Relaxed structures: Li5CuO2S

One point defect at a time was put into Li5CuO2S: S vacancy; Li-on-Cu antisite; S-on-Cu antisite. The perfect cell has 36 atoms. Its lattice was held, and the atoms relaxed.

A neutral S vacancy in Li5CuO2S (P4/mmm), 36-atom cell, relaxed in PBE (VASP):
{"group": "I4/mmm", "cell": {"a": 7.682, "c": 15.46}, "sites": [["Cu", "8f", 0.25, 0.25, 0.25], ["Li", "8h", 0.2426, 0.2426, 0], ["Li", "16n", 0, 0.2497, 0.39], ["Li", "16n", 0, 0.251, 0.1126], ["O", "16m", 0.2491, 0.2491, 0.3686], ["S", "2a", 0, 0, 0], ["S", "4c", 0, 0.5, 0]]}

A neutral Li-on-Cu antisite in Li5CuO2S (P4/mmm), 36-atom cell, relaxed in PBE (VASP):
{"group": "I4/mmm", "cell": {"a": 7.682, "c": 15.46}, "sites": [["Cu", "2b", 0, 0, 0.5], ["Cu", "4c", 0, 0.5, 0], ["Li", "2a", 0, 0, 0], ["Li", "4d", 0, 0.5, 0.25], ["Li", "4e", 0, 0, 0.2488], ["Li", "16n", 0, 0.2465, 0.1413], ["Li", "16n", 0, 0.2499, 0.3603], ["O", "4e", 0, 0, 0.116], ["O", "4e", 0, 0, 0.382], ["O", "8g", 0, 0.5, 0.1178], ["S", "8f", 0.25, 0.25, 0.25]]}

A neutral S-on-Cu antisite in Li5CuO2S (P4/mmm), 36-atom cell, spin-polarized, relaxed in PBE (VASP):
{"group": "I4/mmm", "cell": {"a": 7.682, "c": 15.46}, "sites": [["Cu", "2b", 0, 0, 0.5], ["Cu", "4c", 0, 0.5, 0], ["Li", "4d", 0, 0.5, 0.25], ["Li", "4e", 0, 0, 0.252], ["Li", "16n", 0, 0.2501, 0.3604], ["Li", "16n", 0, 0.251, 0.1386], ["O", "4e", 0, 0, 0.1247], ["O", "4e", 0, 0, 0.382], ["O", "8g", 0, 0.5, 0.1182], ["S", "2a", 0, 0, 0], ["S", "8f", 0.25, 0.25, 0.25]]}
